Relaxed structures: Rb2SnZn2Te4

In Rb2SnZn2Te4, every Zn atom was replaced by Mg, Cd or Hg. Each began in the structure of Rb2SnZn2Te4, and the atoms and the lattice relaxed within its symmetry.

Rb2SnZn2Te4 (C2/m), relaxed in r2SCAN (our DFT code):
{"group": "C2/m", "cell": {"a": 16.925, "b": 4.497, "c": 8.687, "beta": 109.88}, "sites": [["Rb", "4i", 0.1288, 0, 0.5474], ["Sn", "2a", 0, 0, 0], ["Te", "4i", 0.0219, 0.5, 0.7574], ["Te", "4i", 0.2037, 0, 0.1663], ["Zn", "4i", 0.1713, 0.5, 0.9742]]}

Rb2SnZn2Te4 (C2/m), relaxed in LDA (GPAW):
{"group": "C2/m", "cell": {"a": 16.391, "b": 4.375, "c": 8.372, "beta": 109.74}, "sites": [["Rb", "4i", 0.1304, 0, 0.5497], ["Sn", "2a", 0, 0, 0], ["Te", "4i", 0.02, 0.5, 0.7508], ["Te", "4i", 0.2032, 0, 0.1702], ["Zn", "4i", 0.1712, 0.5, 0.9741]]}

Rb2SnZn2Te4 (C2/m), relaxed in r2SCAN+SOC (our DFT code):
{"group": "C2/m", "cell": {"a": 16.93, "b": 4.497, "c": 8.687, "beta": 109.88}, "sites": [["Rb", "4i", 0.1289, 0, 0.5474], ["Sn", "2a", 0, 0, 0], ["Te", "4i", 0.0219, 0.5, 0.7572], ["Te", "4i", 0.2037, 0, 0.1664], ["Zn", "4i", 0.1713, 0.5, 0.9742]]}

Rb2SnZn2Te4 (C2/m), relaxed in HSEsol (our DFT code):
{"group": "C2/m", "cell": {"a": 16.678, "b": 4.439, "c": 8.577, "beta": 109.59}, "sites": [["Rb", "4i", 0.1287, 0, 0.548], ["Sn", "2a", 0, 0, 0], ["Te", "4i", 0.0209, 0.5, 0.7563], ["Te", "4i", 0.2033, 0, 0.1678], ["Zn", "4i", 0.1711, 0.5, 0.9746]]}

Rb2SnMg2Te4 (C2/m), relaxed in PBEsol (our DFT code):
{"group": "C2/m", "cell": {"a": 16.856, "b": 4.592, "c": 8.612, "beta": 108.62}, "sites": [["Mg", "4i", 0.1698, 0.5, 0.9797], ["Rb", "4i", 0.1255, 0, 0.5453], ["Sn", "2a", 0, 0, 0], ["Te", "4i", 0.015, 0.5, 0.7523], ["Te", "4i", 0.2047, 0, 0.1817]]}

Rb2SnMg2Te4 (C2/m), relaxed in r2SCAN+SOC (our DFT code):
{"group": "C2/m", "cell": {"a": 17.218, "b": 4.632, "c": 8.75, "beta": 109.13}, "sites": [["Mg", "4i", 0.1713, 0.5, 0.9799], ["Rb", "4i", 0.1245, 0, 0.5402], ["Sn", "2a", 0, 0, 0], ["Te", "4i", 0.0182, 0.5, 0.7566], ["Te", "4i", 0.2058, 0, 0.1785]]}

Rb2SnMg2Te4 (C2/m), relaxed in MS0 (VASP):
{"group": "C2/m", "cell": {"a": 17.16, "b": 4.638, "c": 8.785, "beta": 108.83}, "sites": [["Mg", "4i", 0.1703, 0.5, 0.98], ["Rb", "4i", 0.1249, 0, 0.5403], ["Sn", "2a", 0, 0, 0], ["Te", "4i", 0.0174, 0.5, 0.7581], ["Te", "4i", 0.2049, 0, 0.1761]]}

Rb2SnMg2Te4 (C2/m), relaxed in HSE06 (our DFT code):
{"group": "C2/m", "cell": {"a": 17.186, "b": 4.63, "c": 8.763, "beta": 108.88}, "sites": [["Mg", "4i", 0.171, 0.5, 0.9793], ["Rb", "4i", 0.1244, 0, 0.5412], ["Sn", "2a", 0, 0, 0], ["Te", "4i", 0.0179, 0.5, 0.758], ["Te", "4i", 0.2049, 0, 0.1767]]}

Rb2SnMg2Te4 (C2/m), relaxed in HSEsol (our DFT code):
{"group": "C2/m", "cell": {"a": 16.908, "b": 4.585, "c": 8.627, "beta": 108.74}, "sites": [["Mg", "4i", 0.1703, 0.5, 0.9796], ["Rb", "4i", 0.1249, 0, 0.5431], ["Sn", "2a", 0, 0, 0], ["Te", "4i", 0.0161, 0.5, 0.7551], ["Te", "4i", 0.2048, 0, 0.1795]]}

Rb2SnCd2Te4 (C2/m), relaxed in MS0 (VASP):
{"group": "C2/m", "cell": {"a": 17.174, "b": 4.656, "c": 8.772, "beta": 109.15}, "sites": [["Cd", "4i", 0.1698, 0.5, 0.9767], ["Rb", "4i", 0.1269, 0, 0.5543], ["Sn", "2a", 0, 0, 0], ["Te", "4i", 0.0133, 0.5, 0.7551], ["Te", "4i", 0.2017, 0, 0.1811]]}

Rb2SnCd2Te4 (C2/m), relaxed in HSE06 (our DFT code):
{"group": "C2/m", "cell": {"a": 17.263, "b": 4.661, "c": 8.772, "beta": 108.96}, "sites": [["Cd", "4i", 0.1693, 0.5, 0.9776], ["Rb", "4i", 0.1256, 0, 0.5526], ["Sn", "2a", 0, 0, 0], ["Te", "4i", 0.0135, 0.5, 0.7551], ["Te", "4i", 0.2027, 0, 0.1827]]}

Rb2SnCd2Te4 (C2/m), relaxed in HSEsol (our DFT code):
{"group": "C2/m", "cell": {"a": 16.958, "b": 4.594, "c": 8.631, "beta": 108.99}, "sites": [["Cd", "4i", 0.1695, 0.5, 0.9771], ["Rb", "4i", 0.1262, 0, 0.5549], ["Sn", "2a", 0, 0, 0], ["Te", "4i", 0.0123, 0.5, 0.7526], ["Te", "4i", 0.2024, 0, 0.1846]]}

Rb2SnHg2Te4 (C2/m), relaxed in PBEsol (our DFT code):
{"group": "C2/m", "cell": {"a": 16.893, "b": 4.636, "c": 8.509, "beta": 108.88}, "sites": [["Hg", "4i", 0.1656, 0.5, 0.9741], ["Rb", "4i", 0.1301, 0, 0.5738], ["Sn", "2a", 0, 0, 0], ["Te", "4i", 0.0066, 0.5, 0.7459], ["Te", "4i", 0.1989, 0, 0.1853]]}

Rb2SnHg2Te4 (C2/m), relaxed in LDA (GPAW):
{"group": "C2/m", "cell": {"a": 16.652, "b": 4.566, "c": 8.35, "beta": 109.27}, "sites": [["Hg", "4i", 0.1666, 0.5, 0.9745], ["Rb", "4i", 0.13, 0, 0.5733], ["Sn", "2a", 0, 0, 0], ["Te", "4i", 0.0062, 0.5, 0.7429], ["Te", "4i", 0.1997, 0, 0.1902]]}

Rb2SnHg2Te4 (C2/m), relaxed in r2SCAN+SOC (our DFT code):
{"group": "C2/m", "cell": {"a": 17.256, "b": 4.683, "c": 8.665, "beta": 109.53}, "sites": [["Hg", "4i", 0.1655, 0.5, 0.9787], ["Rb", "4i", 0.1294, 0, 0.5704], ["Sn", "2a", 0, 0, 0], ["Te", "4i", 0.0094, 0.5, 0.7492], ["Te", "4i", 0.2004, 0, 0.1848]]}

Rb2SnHg2Te4 (C2/m), relaxed in MS0 (VASP):
{"group": "C2/m", "cell": {"a": 17.162, "b": 4.684, "c": 8.668, "beta": 109.14}, "sites": [["Hg", "4i", 0.1653, 0.5, 0.9778], ["Rb", "4i", 0.1303, 0, 0.5694], ["Sn", "2a", 0, 0, 0], ["Te", "4i", 0.0099, 0.5, 0.7514], ["Te", "4i", 0.199, 0, 0.178]]}

Rb2SnHg2Te4 (C2/m), relaxed in HSE06 (our DFT code):
{"group": "C2/m", "cell": {"a": 17.265, "b": 4.68, "c": 8.703, "beta": 108.98}, "sites": [["Hg", "4i", 0.165, 0.5, 0.98], ["Rb", "4i", 0.1284, 0, 0.5652], ["Sn", "2a", 0, 0, 0], ["Te", "4i", 0.0107, 0.5, 0.7518], ["Te", "4i", 0.2007, 0, 0.1831]]}

Rb2SnHg2Te4 (C2/m), relaxed in HSEsol (our DFT code):
{"group": "C2/m", "cell": {"a": 16.943, "b": 4.613, "c": 8.559, "beta": 108.98}, "sites": [["Hg", "4i", 0.1656, 0.5, 0.9769], ["Rb", "4i", 0.1289, 0, 0.5677], ["Sn", "2a", 0, 0, 0], ["Te", "4i", 0.0089, 0.5, 0.7492], ["Te", "4i", 0.2004, 0, 0.1841]]}

Rb2SnCd2Te4 (C2/m), held on the lattice of Rb2SnZn2Te4, relaxed in r2SCAN (our DFT code):
{"group": "C2/m", "cell": {"a": 16.925, "b": 4.496, "c": 8.688, "beta": 109.89}, "sites": [["Cd", "4i", 0.1706, 0.5, 0.9751], ["Rb", "4i", 0.1271, 0, 0.5551], ["Sn", "2a", 0, 0, 0], ["Te", "4i", 0.0113, 0.5, 0.7482], ["Te", "4i", 0.2036, 0, 0.192]]}

Rb2SnCd2Te4 (C2/m), held on the lattice of Rb2SnZn2Te4, relaxed in PBEsol (our DFT code):
{"group": "C2/m", "cell": {"a": 16.636, "b": 4.445, "c": 8.539, "beta": 109.56}, "sites": [["Cd", "4i", 0.1706, 0.5, 0.9738], ["Rb", "4i", 0.1279, 0, 0.5596], ["Sn", "2a", 0, 0, 0], ["Te", "4i", 0.0096, 0.5, 0.7449], ["Te", "4i", 0.2021, 0, 0.1935]]}

Rb2SnCd2Te4 (C2/m), held on the lattice of Rb2SnZn2Te4, relaxed in r2SCAN+SOC (our DFT code):
{"group": "C2/m", "cell": {"a": 16.929, "b": 4.498, "c": 8.686, "beta": 109.89}, "sites": [["Cd", "4i", 0.1706, 0.5, 0.9752], ["Rb", "4i", 0.1271, 0, 0.5552], ["Sn", "2a", 0, 0, 0], ["Te", "4i", 0.0113, 0.5, 0.7481], ["Te", "4i", 0.2036, 0, 0.1922]]}

Rb2SnCd2Te4 (C2/m), held on the lattice of Rb2SnZn2Te4, relaxed in MS0 (VASP):
{"group": "C2/m", "cell": {"a": 16.83, "b": 4.496, "c": 8.71, "beta": 109.77}, "sites": [["Cd", "4i", 0.1709, 0.5, 0.9748], ["Rb", "4i", 0.1278, 0, 0.5557], ["Sn", "2a", 0, 0, 0], ["Te", "4i", 0.0113, 0.5, 0.7503], ["Te", "4i", 0.2022, 0, 0.1883]]}

Rb2SnCd2Te4 (C2/m), held on the lattice of Rb2SnZn2Te4, relaxed in HSE06 (our DFT code):
{"group": "C2/m", "cell": {"a": 16.948, "b": 4.502, "c": 8.717, "beta": 109.6}, "sites": [["Cd", "4i", 0.17, 0.5, 0.9751], ["Rb", "4i", 0.1267, 0, 0.5542], ["Sn", "2a", 0, 0, 0], ["Te", "4i", 0.0113, 0.5, 0.7499], ["Te", "4i", 0.2034, 0, 0.1897]]}

Rb2SnCd2Te4 (C2/m), held on the lattice of Rb2SnZn2Te4, relaxed in HSEsol (our DFT code):
{"group": "C2/m", "cell": {"a": 16.678, "b": 4.439, "c": 8.576, "beta": 109.58}, "sites": [["Cd", "4i", 0.1704, 0.5, 0.9746], ["Rb", "4i", 0.1272, 0, 0.5561], ["Sn", "2a", 0, 0, 0], ["Te", "4i", 0.0106, 0.5, 0.7476], ["Te", "4i", 0.2029, 0, 0.1916]]}
